Relaxed structures: Cd3Mg4S4Se3

Biaxial strain was applied to Cd3Mg4S4Se3 in the (11-20) plane. Positive strain is tensile. Indices refer to the conventional cell of the ordered crystal (R3m). The atoms and the rest of the lattice relaxed, so that the only stress is the imposed one.

Cd3Mg4S4Se3 (R3m), -2.4% biaxial strain in the (11-20) plane, relaxed in PBEsol (VASP):
{"group": "Cm", "cell": {"a": 6.992, "b": 4.24, "c": 23.141, "beta": 95.78}, "sites": [["Cd", "2a", 0.0683, 0.5, 0.7152], ["Cd", "2a", 0.2054, 0.5, 0.1373], ["Cd", "2a", 0.353, 0.5, 0.5727], ["Mg", "2a", 0.1337, 0, 0.4201], ["Mg", "2a", 0.289, 0, 0.8647], ["Mg", "2a", 0.4263, 0, 0.2866], ["Mg", "2a", 0.4965, 0.5, 0.9982], ["S", "2a", 0.0353, 0, 0.1031], ["S", "2a", 0.3269, 0, 0.9698], ["S", "2a", 0.3981, 0.5, 0.6811], ["S", "2a", 0.4642, 0, 0.3918], ["Se", "2a", 0.1177, 0.5, 0.8287], ["Se", "2a", 0.1805, 0, 0.5303], ["Se", "2a", 0.255, 0.5, 0.2507]]}

Cd3Mg4S4Se3 (R3m), -1.2% biaxial strain in the (11-20) plane, relaxed in PBEsol (VASP):
{"group": "Cm", "cell": {"a": 7.078, "b": 4.187, "c": 23.426, "beta": 95.78}, "sites": [["Cd", "2a", 0.0698, 0.5, 0.7155], ["Cd", "2a", 0.2095, 0.5, 0.1377], ["Cd", "2a", 0.3556, 0.5, 0.5732], ["Mg", "2a", 0.1379, 0, 0.4208], ["Mg", "2a", 0.288, 0, 0.8648], ["Mg", "2a", 0.428, 0, 0.2869], ["Mg", "2a", 0.4981, 0.5, 0.9986], ["S", "2a", 0.0349, 0, 0.1028], ["S", "2a", 0.3246, 0, 0.9692], ["S", "2a", 0.3953, 0.5, 0.6807], ["S", "2a", 0.4645, 0, 0.3914], ["Se", "2a", 0.1126, 0.5, 0.8281], ["Se", "2a", 0.1786, 0, 0.5302], ["Se", "2a", 0.2525, 0.5, 0.2502]]}

Cd3Mg4S4Se3 (R3m), +1.2% biaxial strain in the (11-20) plane, relaxed in PBEsol (VASP):
{"group": "Cm", "cell": {"a": 7.25, "b": 4.088, "c": 23.995, "beta": 95.78}, "sites": [["Cd", "2a", 0.1402, 0, 0.426], ["Cd", "2a", 0.2847, 0, 0.8614], ["Cd", "2a", 0.4258, 0, 0.284], ["Mg", "2a", 0.0698, 0.5, 0.7125], ["Mg", "2a", 0.2111, 0.5, 0.1349], ["Mg", "2a", 0.3576, 0.5, 0.5781], ["Mg", "2a", 0.4991, 0.5, 0.0006], ["S", "2a", 0.0373, 0.5, 0.6094], ["S", "2a", 0.1079, 0, 0.3201], ["S", "2a", 0.1788, 0.5, 0.0318], ["S", "2a", 0.4668, 0.5, 0.8977], ["Se", "2a", 0.2522, 0, 0.7506], ["Se", "2a", 0.3251, 0.5, 0.4699], ["Se", "2a", 0.3935, 0, 0.1731]]}

Cd3Mg4S4Se3 (R3m), +2.4% biaxial strain in the (11-20) plane, relaxed in PBEsol (VASP):
{"group": "Cm", "cell": {"a": 7.336, "b": 4.045, "c": 24.28, "beta": 95.78}, "sites": [["Cd", "2a", 0.1387, 0, 0.4256], ["Cd", "2a", 0.2825, 0, 0.8611], ["Cd", "2a", 0.4244, 0, 0.2837], ["Mg", "2a", 0.0685, 0.5, 0.7123], ["Mg", "2a", 0.2103, 0.5, 0.1348], ["Mg", "2a", 0.356, 0.5, 0.5776], ["Mg", "2a", 0.498, 0.5, 0.0003], ["S", "2a", 0.038, 0.5, 0.6097], ["S", "2a", 0.1096, 0, 0.3204], ["S", "2a", 0.18, 0.5, 0.0323], ["S", "2a", 0.4677, 0.5, 0.898], ["Se", "2a", 0.2537, 0, 0.751], ["Se", "2a", 0.3268, 0.5, 0.4699], ["Se", "2a", 0.3956, 0, 0.1735]]}

Cd3Mg4S4Se3 (R3m), +2.4% biaxial strain in the (11-20) plane, other dimensions held, relaxed in PBEsol (VASP):
{"group": "Cm", "cell": {"a": 7.336, "b": 4.136, "c": 24.28, "beta": 95.78}, "sites": [["Cd", "2a", 0.0734, 0.5, 0.7158], ["Cd", "2a", 0.2151, 0.5, 0.1386], ["Cd", "2a", 0.3595, 0.5, 0.574], ["Mg", "2a", 0.0009, 0, 0.9995], ["Mg", "2a", 0.1424, 0, 0.4222], ["Mg", "2a", 0.289, 0, 0.8648], ["Mg", "2a", 0.4304, 0, 0.2875], ["S", "2a", 0.0333, 0, 0.1024], ["S", "2a", 0.3214, 0, 0.9679], ["S", "2a", 0.3918, 0.5, 0.6799], ["S", "2a", 0.4629, 0, 0.3906], ["Se", "2a", 0.1068, 0.5, 0.8267], ["Se", "2a", 0.1751, 0, 0.5307], ["Se", "2a", 0.2482, 0.5, 0.2494]]}
